Relaxed structures: Zn4SeTe3

In Zn4SeTe3, every Zn atom was replaced by Mg or Hg. Each began in the structure of Zn4SeTe3, and the atoms and the lattice relaxed within its symmetry.

Zn4SeTe3 (R3m), relaxed in r2SCAN (our DFT code):
{"group": "R3m", "cell": {"a": 4.25, "c": 41.564}, "sites": [["Se", "3a", 0, 0, 0.4377], ["Te", "3a", 0, 0, 0.185], ["Te", "3a", 0, 0, 0.6897], ["Te", "3a", 0, 0, 0.9374], ["Zn", "3a", 0, 0, 0.1213], ["Zn", "3a", 0, 0, 0.3786], ["Zn", "3a", 0, 0, 0.6263], ["Zn", "3a", 0, 0, 0.8739]]}

Zn4SeTe3 (R3m), relaxed in PBEsol+D3(BJ)+U (VASP):
{"group": "R3m", "cell": {"a": 4.134, "c": 40.469}, "sites": [["Se", "3a", 0, 0, 0.562], ["Te", "3a", 0, 0, 0.0627], ["Te", "3a", 0, 0, 0.3102], ["Te", "3a", 0, 0, 0.8153], ["Zn", "3a", 0, 0, 0.1262], ["Zn", "3a", 0, 0, 0.3736], ["Zn", "3a", 0, 0, 0.621], ["Zn", "3a", 0, 0, 0.8791]]}

Zn4SeTe3 (R3m), relaxed in SCAN+rVV10 (VASP):
{"group": "R3m", "cell": {"a": 4.215, "c": 41.275}, "sites": [["Se", "3a", 0, 0, 0.5621], ["Te", "3a", 0, 0, 0.0629], ["Te", "3a", 0, 0, 0.3104], ["Te", "3a", 0, 0, 0.8149], ["Zn", "3a", 0, 0, 0.1263], ["Zn", "3a", 0, 0, 0.3738], ["Zn", "3a", 0, 0, 0.6213], ["Zn", "3a", 0, 0, 0.8783]]}

Zn4SeTe3 (R3m), relaxed in LDA (CP2K):
{"group": "R3m", "cell": {"a": 4.189, "c": 40.968}, "sites": [["Se", "3a", 0, 0, 0.5622], ["Te", "3a", 0, 0, 0.0627], ["Te", "3a", 0, 0, 0.3103], ["Te", "3a", 0, 0, 0.815], ["Zn", "3a", 0, 0, 0.1261], ["Zn", "3a", 0, 0, 0.3737], ["Zn", "3a", 0, 0, 0.6213], ["Zn", "3a", 0, 0, 0.8788]]}

Mg4SeTe3 (R3m), relaxed in r2SCAN (our DFT code):
{"group": "R3m", "cell": {"a": 4.478, "c": 43.968}, "sites": [["Mg", "3a", 0, 0, 0.1264], ["Mg", "3a", 0, 0, 0.3735], ["Mg", "3a", 0, 0, 0.6204], ["Mg", "3a", 0, 0, 0.8793], ["Se", "3a", 0, 0, 0.5619], ["Te", "3a", 0, 0, 0.0628], ["Te", "3a", 0, 0, 0.3099], ["Te", "3a", 0, 0, 0.8157]]}

Mg4SeTe3 (R3m), relaxed in PBEsol+D3(BJ)+U (VASP):
{"group": "R3m", "cell": {"a": 4.406, "c": 43.302}, "sites": [["Mg", "3a", 0, 0, 0.1265], ["Mg", "3a", 0, 0, 0.3734], ["Mg", "3a", 0, 0, 0.6201], ["Mg", "3a", 0, 0, 0.8796], ["Se", "3a", 0, 0, 0.5614], ["Te", "3a", 0, 0, 0.063], ["Te", "3a", 0, 0, 0.3099], ["Te", "3a", 0, 0, 0.816]]}

Mg4SeTe3 (R3m), relaxed in SCAN+rVV10 (VASP):
{"group": "R3m", "cell": {"a": 4.457, "c": 43.771}, "sites": [["Mg", "3a", 0, 0, 0.1265], ["Mg", "3a", 0, 0, 0.3735], ["Mg", "3a", 0, 0, 0.6203], ["Mg", "3a", 0, 0, 0.8794], ["Se", "3a", 0, 0, 0.5618], ["Te", "3a", 0, 0, 0.0629], ["Te", "3a", 0, 0, 0.3099], ["Te", "3a", 0, 0, 0.8158]]}

Mg4SeTe3 (R3m), relaxed in LDA (CP2K):
{"group": "R3m", "cell": {"a": 4.449, "c": 43.652}, "sites": [["Mg", "3a", 0, 0, 0.1265], ["Mg", "3a", 0, 0, 0.3733], ["Mg", "3a", 0, 0, 0.6205], ["Mg", "3a", 0, 0, 0.8795], ["Se", "3a", 0, 0, 0.5618], ["Te", "3a", 0, 0, 0.0628], ["Te", "3a", 0, 0, 0.3098], ["Te", "3a", 0, 0, 0.8158]]}

Hg4SeTe3 (R3m), relaxed in r2SCAN (our DFT code):
{"group": "R3m", "cell": {"a": 4.584, "c": 44.828}, "sites": [["Hg", "3a", 0, 0, 0.1259], ["Hg", "3a", 0, 0, 0.3736], ["Hg", "3a", 0, 0, 0.6218], ["Hg", "3a", 0, 0, 0.8785], ["Se", "3a", 0, 0, 0.5621], ["Te", "3a", 0, 0, 0.0627], ["Te", "3a", 0, 0, 0.3105], ["Te", "3a", 0, 0, 0.8149]]}

Hg4SeTe3 (R3m), relaxed in LDA (CP2K):
{"group": "R3m", "cell": {"a": 4.512, "c": 44.16}, "sites": [["Hg", "3a", 0, 0, 0.126], ["Hg", "3a", 0, 0, 0.3736], ["Hg", "3a", 0, 0, 0.6215], ["Hg", "3a", 0, 0, 0.8788], ["Se", "3a", 0, 0, 0.5619], ["Te", "3a", 0, 0, 0.0627], ["Te", "3a", 0, 0, 0.3105], ["Te", "3a", 0, 0, 0.815]]}
